Crystal record: HgGeSb2 (R3m)

HgGeSb2 was modelled from HgSnSb2 (R3m; itself made from GaP by substitution) by replacing Sn by Ge.

How was it computed?
VASP relaxed the cell in LDA, with PBE PAW potentials (Ge_d, Sb, Hg), a 500 eV cutoff, Gaussian smearing of 0.1 eV. A copy was also relaxed with the machine-learned potential PET-OMAD-S.

Computing times, on virtual CPUs of a shared server
Method | k-points | One run
LDA (VASP) | 10×10×10 | 3.3 min on 1 CPU
PET-OMAD-S | n/a | under 1 s on 1 CPU
One run is the wall time to compute the 4-atom cell from scratch, at fixed geometry with those k-points, plus any analysis of its bands, orbitals and charges, which differs between methods.

The density of states is a broadened average over interpolated bands, and can be 20% or more from the value at the Fermi level itself. The Fermi velocity is from interpolated bands, which at times puts it 10 to 20% too low.

Where are the atoms?
The crystal is trigonal (R3m). Its primitive cell in fractional coordinates:
a, b, c = 4.459, 4.459, 7.619 Å; α, β, γ = 107.02°, 107.02°, 60°
Ge 0.4961 0.4961 0.4882
Sb 0.8748 0.8748 0.6245
Sb 0.3747 0.3747 0.1241
Hg 0.0044 0.0044 0.0133

What does the calculation predict?
Formation energy (eV/atom): LDA gives 0.157, PET-OMAD-S gives 0.161
Volume per atom (Å³): LDA gives 30.87, PET-OMAD-S gives 31.55
Bulk modulus (GPa): PET-OMAD-S gives 45
Density of states at E_F (states/eV per atom): LDA gives 0.32
Mean Fermi velocity (10⁵ m/s): LDA gives 5.0

It has no band gap in LDA.

What is known of its stability?
At 0 K, PET-OMAD-S finds a vibration that is very soft or unstable. In LDA it is unstable against its elements.